Relaxed structures: Ca2ZrSnN4

In Ca2ZrSnN4, one Ca atom in 8 (site 2 of 2) was replaced by Sc, In or Sb. All runs used one cell of 32 atoms, in which the atoms and the lattice relaxed.

Ca2ZrSnN4 (P2/m), relaxed in r2SCAN+SOC:
{"group": "P2/m", "cell": {"a": 5.753, "b": 3.295, "c": 5.936, "beta": 109.8}, "sites": [["Ca", "1a", 0, 0, 0], ["Ca", "1e", 0.5, 0.5, 0], ["N", "2m", 0.2312, 0, 0.7209], ["N", "2n", 0.2628, 0.5, 0.2844], ["Sn", "1g", 0.5, 0, 0.5], ["Zr", "1f", 0, 0.5, 0.5]]}

Sc substituting for Ca (site 2 of 2) in Ca2ZrSnN4 (P2/m), 1 in 8, relaxed in r2SCAN:
{"group": "C2/m", "cell": {"a": 11.489, "b": 13.148, "c": 6.667, "beta": 124.12}, "sites": [["Ca", "2a", 0, 0, 0], ["Ca", "4g", 0, 0.2502, 0], ["Ca", "8j", 0.2496, 0.375, 0.9987], ["N", "4i", 0.2389, 0.5, 0.7145], ["N", "4i", 0.2488, 0, 0.7299], ["N", "8j", 0.0047, 0.3802, 0.2636], ["N", "8j", 0.0065, 0.1251, 0.2814], ["N", "8j", 0.2372, 0.251, 0.7141], ["Sc", "2b", 0, 0.5, 0], ["Sn", "8j", 0.2484, 0.3752, 0.4972], ["Zr", "2c", 0, 0, 0.5], ["Zr", "2d", 0, 0.5, 0.5], ["Zr", "4h", 0, 0.2483, 0.5]]}

Sc substituting for Ca (site 2 of 2) in Ca2ZrSnN4 (P2/m), 1 in 8, relaxed in PBEsol:
{"group": "C2/m", "cell": {"a": 11.44, "b": 13.079, "c": 6.623, "beta": 124.1}, "sites": [["Ca", "2a", 0, 0, 0], ["Ca", "4g", 0, 0.2504, 0], ["Ca", "8j", 0.2498, 0.375, 0.999], ["N", "4i", 0.2388, 0.5, 0.7159], ["N", "4i", 0.2483, 0, 0.7307], ["N", "8j", 0.0034, 0.3802, 0.262], ["N", "8j", 0.0051, 0.1252, 0.2796], ["N", "8j", 0.2371, 0.251, 0.7156], ["Sc", "2b", 0, 0.5, 0], ["Sn", "8j", 0.2488, 0.3751, 0.4976], ["Zr", "2c", 0, 0, 0.5], ["Zr", "2d", 0, 0.5, 0.5], ["Zr", "4h", 0, 0.2488, 0.5]]}

Sc substituting for Ca (site 2 of 2) in Ca2ZrSnN4 (P2/m), 1 in 8, relaxed in r2SCAN+SOC:
{"group": "C2/m", "cell": {"a": 11.487, "b": 13.146, "c": 6.667, "beta": 124.12}, "sites": [["Ca", "2a", 0, 0, 0], ["Ca", "4g", 0, 0.2502, 0], ["Ca", "8j", 0.2496, 0.375, 0.9987], ["N", "4i", 0.2389, 0.5, 0.7144], ["N", "4i", 0.2487, 0, 0.7295], ["N", "8j", 0.0047, 0.3802, 0.2636], ["N", "8j", 0.0064, 0.1251, 0.2813], ["N", "8j", 0.2372, 0.251, 0.7141], ["Sc", "2b", 0, 0.5, 0], ["Sn", "8j", 0.2484, 0.3751, 0.4972], ["Zr", "2c", 0, 0, 0.5], ["Zr", "2d", 0, 0.5, 0.5], ["Zr", "4h", 0, 0.2483, 0.5]]}

In substituting for Ca (site 2 of 2) in Ca2ZrSnN4 (P2/m), 1 in 8, relaxed in r2SCAN:
{"group": "C2/m", "cell": {"a": 11.486, "b": 13.177, "c": 6.705, "beta": 124.08}, "sites": [["Ca", "2a", 0, 0, 0], ["Ca", "4g", 0, 0.2509, 0], ["Ca", "8j", 0.2483, 0.3751, 0.9989], ["In", "2b", 0, 0.5, 0], ["N", "4i", 0.2383, 0.5, 0.7179], ["N", "4i", 0.2443, 0, 0.7201], ["N", "8j", 0.0059, 0.1252, 0.28], ["N", "8j", 0.0075, 0.3783, 0.272], ["N", "8j", 0.2371, 0.2504, 0.715], ["Sn", "8j", 0.2494, 0.3747, 0.5019], ["Zr", "2c", 0, 0, 0.5], ["Zr", "2d", 0, 0.5, 0.5], ["Zr", "4h", 0, 0.2464, 0.5]]}

In substituting for Ca (site 2 of 2) in Ca2ZrSnN4 (P2/m), 1 in 8, relaxed in PBEsol:
{"group": "C2/m", "cell": {"a": 11.437, "b": 13.118, "c": 6.667, "beta": 124.05}, "sites": [["Ca", "2a", 0, 0, 0], ["Ca", "4g", 0, 0.2511, 0], ["Ca", "8j", 0.2484, 0.3751, 0.9992], ["In", "2b", 0, 0.5, 0], ["N", "4i", 0.2381, 0.5, 0.7195], ["N", "4i", 0.2437, 0, 0.7204], ["N", "8j", 0.0047, 0.1251, 0.2785], ["N", "8j", 0.0064, 0.3777, 0.2718], ["N", "8j", 0.2372, 0.2502, 0.7168], ["Sn", "8j", 0.25, 0.1254, 0.4971], ["Zr", "2c", 0, 0, 0.5], ["Zr", "2d", 0, 0.5, 0.5], ["Zr", "4h", 0, 0.2469, 0.5]]}

In substituting for Ca (site 2 of 2) in Ca2ZrSnN4 (P2/m), 1 in 8, relaxed in r2SCAN+SOC:
{"group": "C2/m", "cell": {"a": 11.484, "b": 13.178, "c": 6.706, "beta": 124.09}, "sites": [["Ca", "2a", 0, 0, 0], ["Ca", "4g", 0, 0.2509, 0], ["Ca", "8j", 0.2482, 0.3751, 0.9989], ["In", "2b", 0, 0.5, 0], ["N", "4i", 0.2383, 0.5, 0.7179], ["N", "4i", 0.2444, 0, 0.7199], ["N", "8j", 0.0059, 0.1252, 0.2801], ["N", "8j", 0.0076, 0.3783, 0.272], ["N", "8j", 0.2371, 0.2504, 0.715], ["Sn", "8j", 0.2493, 0.3747, 0.5018], ["Zr", "2c", 0, 0, 0.5], ["Zr", "2d", 0, 0.5, 0.5], ["Zr", "4h", 0, 0.2463, 0.5]]}

Sb substituting for Ca (site 2 of 2) in Ca2ZrSnN4 (P2/m), 1 in 8, relaxed in r2SCAN:
32
Lattice="-3.7633 0 -5.6422 5.7817 6.5966 0.0175 5.7817 -6.5966 0.0175" pbc="T T T"
Ca 2.032 -6.579 -5.6
Ca 2.032 -3.32 -5.6
Ca 4.926 -1.674 -5.606
Ca -0.856 -1.628 -5.624
Ca 2 -0.018 -5.614
Ca 4.907 1.647 -5.607
Ca 2 3.312 -5.614
N 5.915 -3.258 -3.984
N 2.94 -1.681 -4.02
N 0.134 -0.044 -4.002
N 5.878 0 -4.01
N 2.935 1.647 -4.05
N 5.878 3.295 -4.01
N 2.94 4.975 -4.02
N 2.841 -4.949 -3.878
Sn 3.914 -0.045 -2.908
Zr 0.924 1.647 -2.927
Sn 3.914 3.339 -2.908
Sn 3.904 -3.303 -2.778
Zr 0.999 -1.687 -2.789
Zr 6.781 -1.615 -2.772
Sn 9.686 0 -2.761
Zr 6.831 1.647 -2.769
N 4.877 -4.949 -1.57
N 4.852 -1.655 -1.58
N 1.998 0.041 -1.583
N 4.671 1.647 -1.561
N 1.998 3.253 -1.583
N 4.852 4.949 -1.58
N 1.88 -3.282 -1.517
N 7.662 -0.02 -1.5
Sb 2.857 1.647 -0.377

Sb substituting for Ca (site 2 of 2) in Ca2ZrSnN4 (P2/m), 1 in 8, relaxed in PBEsol:
32
Lattice="-3.748 0 -5.5844 5.7612 6.5619 0.0153 5.7612 -6.5619 0.0153" pbc="T T T"
Ca 2.016 -6.552 -5.553
Ca 2.016 -3.295 -5.553
Ca 4.905 -1.66 -5.556
Ca -0.856 -1.625 -5.571
Ca 2.005 -0.016 -5.56
Ca 4.89 1.638 -5.557
Ca 2.005 3.293 -5.56
N 5.895 -3.261 -3.984
N 2.923 -1.666 -3.992
N 0.134 -0.024 -4
N 5.868 0.001 -3.989
N 2.925 1.638 -4.006
N 5.868 3.276 -3.989
N 2.923 4.943 -3.992
N 2.841 -4.923 -3.884
Sn 3.903 -0.037 -2.861
Zr 0.95 1.638 -2.862
Sn 3.903 3.314 -2.861
Sn 3.884 -3.285 -2.755
Zr 1.002 -1.668 -2.766
Zr 6.763 -1.617 -2.751
Zr 6.791 1.638 -2.753
Sn 9.645 0 -2.74
N 4.857 -4.923 -1.555
N 4.841 -1.646 -1.564
N 1.955 0.026 -1.552
N 1.955 3.251 -1.552
N 4.841 4.923 -1.564
N 1.871 -3.267 -1.51
N 7.632 -0.018 -1.495
N 4.702 1.638 -1.535
Sb 2.867 1.638 -0.255

Sb substituting for Ca (site 2 of 2) in Ca2ZrSnN4 (P2/m), 1 in 8, relaxed in r2SCAN+SOC:
32
Lattice="-3.7626 0 -5.6427 5.7814 6.5961 0.017 5.7814 -6.5961 0.017" pbc="T T T"
Ca 2.032 -6.579 -5.6
Ca 2.032 -3.32 -5.6
Ca 4.926 -1.675 -5.607
Ca -0.855 -1.627 -5.624
Ca 2 -0.018 -5.615
Ca 4.907 1.647 -5.609
Ca 2 3.312 -5.615
N 2.935 1.647 -4.051
N 5.916 -3.257 -3.985
N 2.941 -1.681 -4.021
N 0.134 -0.045 -4.002
N 5.878 0 -4.011
N 5.878 3.294 -4.011
N 2.941 4.975 -4.021
N 2.84 -4.949 -3.878
Sn 3.916 -0.045 -2.911
Zr 0.924 1.647 -2.929
Sn 3.916 3.339 -2.911
Sn 3.904 -3.302 -2.778
Zr 1 -1.686 -2.789
Zr 6.782 -1.616 -2.772
Sn 9.686 0 -2.762
Zr 6.831 1.647 -2.769
N 4.877 -4.949 -1.571
N 4.852 -1.654 -1.581
N 1.997 0.041 -1.584
N 4.67 1.647 -1.562
N 1.997 3.253 -1.584
N 4.852 4.948 -1.581
N 1.88 -3.281 -1.517
N 7.662 -0.021 -1.5
Sb 2.856 1.647 -0.38
